Crystal record: Co2OF3 (Imma)

The starting structure is Materials Project mp-760935.

VASP relaxed the atoms and the lattice in PBE+U, with PBE PAW potentials (O, F, Co), a 520 eV cutoff, Gaussian smearing of 0.05 eV, U = 3.32 eV on Co d and 5×5×5 k-points along the computed cell's own vectors. r2SCAN was run once at that geometry, with no U, from the same starting spins. The spins are collinear and spin–orbit coupling is left out, so no moment has an orbital part. An atom's moment is the part within a sphere round it, so the atoms' moments needn't add up to the cell's. In a test, such moments on V to Ni lay typically 0.2 to 0.4 μB from measured ordered moments. In a test, a search of spin orders like the one below ended with antiparallel spins for three in four known antiferromagnets, and with parallel ones for seven in eight ferromagnets.

Computing times, on virtual CPUs of a shared server
Method | k-points | Work | Runs | Total CPU time
PBE+U (VASP) | 5×5×5 | 1 cell of 12 atoms, relaxed | 17 | 6 h
r2SCAN (VASP) | 5×5×5 | 1 cell of 12 atoms, fixed geometry | 1 | 49 min
A total includes any relaxation, mostly from another method's geometry, and further runs for band edges, spin states, other properties or references, whose cells and meshes can differ.

The PBE+U formation energy is against the pure elements, each relaxed by the same method but with no U on Co. It includes the fitted corrections of Wang et al. (2021) that the Materials Project uses: −0.687 eV for each O, −0.462 eV for each F and −1.638 eV for each Co. In a test on known compounds, such values lay typically 0.05 eV per atom from measured enthalpies, and over 0.18 in one case of ten. It doesn't show whether the crystal is stable against other compounds.

Property | Method and value
Net spin moment of the 12-atom cell | PBE+U gives 2.00 μB, r2SCAN gives 2.00 μB
Formation energy | PBE+U gives −2.022 eV/atom
Volume | PBE+U gives 11.35 Å³ per atom

In PBE+U the state given has antiparallel spins that don't cancel, and a gap at the computed k-points. Its spins started with sizes of 4 μB on Co. The crystal was first relaxed from a start with parallel spins, and two other patterns of signs were then tried at that geometry. The lower lay 114 meV per atom of Co below the first state, so it was relaxed in its turn and is the one given. The first had parallel spins, with a net moment of 14.00 μB for this cell. An order that wasn't tried may lie lower. The relaxation kept the symmetry of the atoms and their starting spins. Any distortions of under 0.02 Å were then averaged out. The crystal started in the space group Imm2 and ended in Imma. That change may belong to this one state at 0 K, and need not be seen in a sample.

The crystal is orthorhombic (Imma). Its 12-atom cell in fractional coordinates:
a, b, c = 5.622, 5.622, 5.622 Å; α, β, γ = 112.42°, 105.22°, 110.86°
O 0.8089 0.8089 0
O 0.191 0.691 0.5
F 0.7783 0.2783 0.5
F 0.2217 0.2217 0
F 0.3061 0.75 0.0561
F 0.3061 0.25 0.5561
F 0.6939 0.25 0.9439
F 0.6939 0.75 0.4439
Co 0.5361 0.5361 0
Co 0 0.25 0.25
Co 0 0.75 0.75
Co 0.4639 0.9639 0.5

Spin moments in μB, in the same order of atoms:
PBE+U: 0.35 0.35 0.01 0.01 0.08 0.08 0.08 0.08 3.05 −2.62 −2.62 3.05
r2SCAN: 0.34 0.34 0.00 0.00 0.07 0.07 0.07 0.07 2.98 −2.52 −2.52 2.98